Relaxed structures: LuFe4B

In LuFe4B, one B atom in 6 was replaced by C, O or P. All runs used one cell of 36 atoms, in which the atoms and the lattice relaxed.

LuFe4B (P6/mmm), spin-polarized, relaxed in PBEsol:
{"group": "P6/mmm", "cell": {"a": 4.91, "c": 6.923}, "sites": [["B", "2d", "1/3", "2/3", 0.5], ["Fe", "2c", "1/3", "2/3", 0], ["Fe", "6i", 0, 0.5, 0.2845], ["Lu", "1a", 0, 0, 0], ["Lu", "1b", 0, 0, 0.5]]}

C substituting for B in LuFe4B (P6/mmm), 1 in 6, spin-polarized, relaxed in PBEsol:
{"group": "R32", "cell": {"a": 8.521, "c": 20.594}, "sites": [["B", "6c", 0, 0, 0.1666], ["B", "9e", 0, 0.3399, 0.5], ["C", "3b", 0, 0, 0.5], ["Fe", "3a", 0, 0, 0], ["Fe", "6c", 0, 0, 0.3352], ["Fe", "9d", 0, 0.3349, 0], ["Fe", "18f", 0.0001, 0.1658, 0.4318], ["Fe", "18f", 0.001, 0.1671, 0.0944], ["Fe", "18f", 0.001, 0.1665, 0.2392], ["Lu", "9d", 0, 0.6666, 0], ["Lu", "9e", 0, 0.6612, 0.5]]}

C substituting for B in LuFe4B (P6/mmm), 1 in 6, spin-polarized, relaxed in r2SCAN:
{"group": "R32", "cell": {"a": 8.69, "c": 20.958}, "sites": [["B", "6c", 0, 0, 0.1668], ["B", "9e", 0, 0.3379, 0.5], ["C", "3b", 0, 0, 0.5], ["Fe", "3a", 0, 0, 0], ["Fe", "6c", 0, 0, 0.3346], ["Fe", "9d", 0, 0.3347, 0], ["Fe", "18f", 0, 0.1656, 0.569], ["Fe", "18f", 0.0006, 0.1666, 0.239], ["Fe", "18f", 0.0006, 0.167, 0.0946], ["Lu", "9d", 0, 0.6668, 0], ["Lu", "9e", 0, 0.6613, 0.5]]}

O substituting for B in LuFe4B (P6/mmm), 1 in 6, spin-polarized, relaxed in PBEsol:
{"group": "R32", "cell": {"a": 8.511, "c": 20.742}, "sites": [["B", "6c", 0, 0, 0.1666], ["B", "9e", 0, 0.3397, 0.5], ["Fe", "3a", 0, 0, 0], ["Fe", "6c", 0, 0, 0.3343], ["Fe", "9d", 0, 0.3364, 0], ["Fe", "18f", 0.0002, 0.1682, 0.5711], ["Fe", "18f", 0.0015, 0.1674, 0.0943], ["Fe", "18f", 0.0016, 0.1671, 0.239], ["Lu", "9d", 0, 0.6677, 0], ["Lu", "9e", 0, 0.6579, 0.5], ["O", "3b", 0, 0, 0.5]]}

O substituting for B in LuFe4B (P6/mmm), 1 in 6, spin-polarized, relaxed in r2SCAN (doubtful):
{"group": "R32", "cell": {"a": 8.701, "c": 21.122}, "sites": [["B", "6c", 0, 0, 0.3334], ["B", "9d", 0, 0.3387, 0], ["Fe", "3b", 0, 0, 0.5], ["Fe", "6c", 0, 0, 0.1667], ["Fe", "9e", 0, 0.3341, 0.5], ["Fe", "18f", 0, 0.1684, 0.0722], ["Fe", "18f", 0.0019, 0.1679, 0.7387], ["Fe", "18f", 0.0021, 0.1678, 0.5946], ["Lu", "9d", 0, 0.6572, 0], ["Lu", "9e", 0, 0.6676, 0.5], ["O", "3a", 0, 0, 0]]}

P substituting for B in LuFe4B (P6/mmm), 1 in 6, spin-polarized, relaxed in PBEsol:
{"group": "R32", "cell": {"a": 8.519, "c": 20.984}, "sites": [["B", "6c", 0, 0, 0.3333], ["B", "9d", 0, 0.3319, 0], ["Fe", "3b", 0, 0, 0.5], ["Fe", "6c", 0, 0, 0.1682], ["Fe", "9e", 0, 0.3312, 0.5], ["Fe", "18f", 0.0002, 0.1659, 0.405], ["Fe", "18f", 0.0003, 0.173, 0.0765], ["Fe", "18f", 0.0005, 0.1668, 0.2617], ["Lu", "9d", 0, 0.6656, 0], ["Lu", "9e", 0, 0.6664, 0.5], ["P", "3a", 0, 0, 0]]}

P substituting for B in LuFe4B (P6/mmm), 1 in 6, spin-polarized, relaxed in r2SCAN (doubtful):
{"group": "R32", "cell": {"a": 8.724, "c": 21.293}, "sites": [["B", "6c", 0, 0, 0.3333], ["B", "9d", 0, 0.3339, 0], ["Fe", "3b", 0, 0, 0.5], ["Fe", "6c", 0, 0, 0.1685], ["Fe", "9e", 0, 0.3318, 0.5], ["Fe", "18f", 0.0001, 0.1735, 0.0763], ["Fe", "18f", 0.0012, 0.1662, 0.4048], ["Fe", "18f", 0.0013, 0.1672, 0.2622], ["Lu", "9d", 0, 0.6676, 0], ["Lu", "9e", 0, 0.6664, 0.5], ["P", "3a", 0, 0, 0]]}
